Zn2IBr3 (P-4m2)

Zn2IBr3 was derived from BaI2 (R-3m) by replacing 75% of the I by Br in an ordered pattern, then replacing Ba by Zn.

How was it computed?
Structure relaxed by r2SCAN in our DFT code. Also run on that structure: AM05 (VASP). Relaxed separately: PBEsol (our DFT code) and the machine-learned potential MACE-MPA-0.

Computing times, on virtual CPUs of a shared Intel Xeon server
Method | k-points | One run
r2SCAN (our DFT code) | 8×8×6 | 2.3 min on 2 CPUs
r2SCAN (VASP) | 8×8×6 | not given
PBEsol (our DFT code) | 8×8×6 | 1.9 min on 1 CPU
AM05 (VASP) | 8×8×6 | not given
r2SCAN+D3(BJ) (GPAW) | 8×8×6 | not given
HSE06 (our DFT code) | 8×8×6 | 2.8 min on 6 CPUs
MACE-MPA-0 | n/a | under 1 s on 1 CPU
One run is the wall time to compute the 6-atom cell from scratch, at fixed geometry with those k-points, plus any analysis of its bands, orbitals and charges, which differs between methods.

A machine-learned potential finds that this structure, once disturbed, distorts and gains at least 536 meV per atom. The formation energy's elemental references include the Br2 molecule and the I2 molecule. The density of states is a broadened average over interpolated bands, and can be 20% or more from the value at the Fermi level itself.

What does the calculation predict?
Method | Formation energy (eV/atom) | Volume per atom (Å³) | Density of states at E_F (states/eV per atom) | Highest phonon at Γ (cm⁻¹)
r2SCAN | −0.415 | 27.06 | 0.12 | n/a
PBEsol | −0.355 | 26.10 | 0.18 | 152
MACE-MPA-0 | −0.375 | 27.99 | n/a | 128
AM05 | n/a | n/a | 0.19 | n/a

It has no band gap in r2SCAN, and the states at the Fermi level are mainly Br p and I p.

What is known of its stability?
At 0 K, PBEsol finds it unstable, with imaginary vibration at the zone centre (down to 155i cm⁻¹).

Where are the atoms?
data_Zn2IBr3
_symmetry_space_group_name_H-M 'P-4m2'
_symmetry_Int_Tables_number 115
_cell_length_a 4.858
_cell_length_b 4.858
_cell_length_c 6.881
_cell_angle_alpha 90
_cell_angle_beta 90
_cell_angle_gamma 90
loop_
_atom_site_label
_atom_site_fract_x
_atom_site_fract_y
_atom_site_fract_z
Br1 0.5 0.5 0.5
Br2 0 0 0
Br3 0.5 0.5 0
I1 0 0 0.5
Zn1 0 0.5 0.2433